Relaxed structures: GdCd2

Films of GdCd2 with (11-20) faces were cut to different thicknesses. Each has the bulk's composition, and bare surfaces. The in-plane lattice was held at the bulk's, and all atoms relaxed.

The (11-20) surface of GdCd2 (P6/mmm), 4.9 Å film, spin-polarized, relaxed in PBEsol:
6
Lattice="3.3734 0 0 0 8.52 0 0 0 15.4595" pbc="T T F"
Cd 1.687 1.506 6.304
Cd 1.687 7.014 6.304
Gd 0 4.26 6.906
Gd 0 0 8.554
Cd 1.687 2.754 9.156
Cd 1.687 5.766 9.156

The (11-20) surface of GdCd2 (P6/mmm), 4.9 Å film, spin-polarized, relaxed in r2SCAN:
6
Lattice="3.4486 0 0 0 8.604 0 0 0 15.4595" pbc="T T F"
Cd 1.724 1.556 6.217
Cd 1.724 7.048 6.217
Gd 0 4.302 6.948
Gd 0 0 8.511
Cd 1.724 2.746 9.242
Cd 1.724 5.858 9.242

The (11-20) surface of GdCd2 (P6/mmm), 7.4 Å film, spin-polarized, relaxed in PBEsol:
9
Lattice="3.3734 0 0 0 8.52 0 0 0 17.9191" pbc="T T F"
Cd 1.687 1.428 6.413
Cd 1.687 7.092 6.413
Gd 0 4.26 6.617
Gd 0 0 8.96
Cd 1.687 2.818 8.96
Cd 1.687 5.702 8.96
Gd 0 4.26 11.302
Cd 1.687 1.428 11.506
Cd 1.687 7.092 11.506

The (11-20) surface of GdCd2 (P6/mmm), 7.4 Å film, spin-polarized, relaxed in r2SCAN:
9
Lattice="3.4486 0 0 0 8.604 0 0 0 17.9191" pbc="T T F"
Cd 1.724 1.447 6.372
Cd 1.724 7.157 6.372
Gd 0 4.302 6.615
Gd 0 0 8.96
Cd 1.724 2.828 8.96
Cd 1.724 5.776 8.96
Gd 0 4.302 11.304
Cd 1.724 1.447 11.547
Cd 1.724 7.157 11.547

The (11-20) surface of GdCd2 (P6/mmm), 9.8 Å film, spin-polarized, relaxed in PBEsol:
12
Lattice="3.3734 0 0 0 8.52 0 0 0 20.3786" pbc="T T F"
Cd 1.687 1.446 6.391
Cd 1.687 7.075 6.391
Gd 0 4.26 6.604
Gd 0 0 8.855
Cd 1.687 2.844 8.989
Cd 1.687 5.676 8.989
Cd 1.687 1.416 11.389
Cd 1.687 7.104 11.389
Gd 0 4.26 11.523
Gd 0 0 13.774
Cd 1.687 2.815 13.988
Cd 1.687 5.706 13.988

The (11-20) surface of GdCd2 (P6/mmm), 9.8 Å film, spin-polarized, relaxed in r2SCAN:
12
Lattice="3.4486 0 0 0 8.604 0 0 0 20.3786" pbc="T T F"
Cd 1.724 1.457 6.372
Cd 1.724 7.147 6.372
Gd 0 4.302 6.604
Gd 0 0 8.879
Cd 1.724 2.87 8.981
Cd 1.724 5.734 8.981
Cd 1.724 1.432 11.398
Cd 1.724 7.172 11.398
Gd 0 4.302 11.5
Gd 0 0 13.775
Cd 1.724 2.845 14.007
Cd 1.724 5.759 14.007
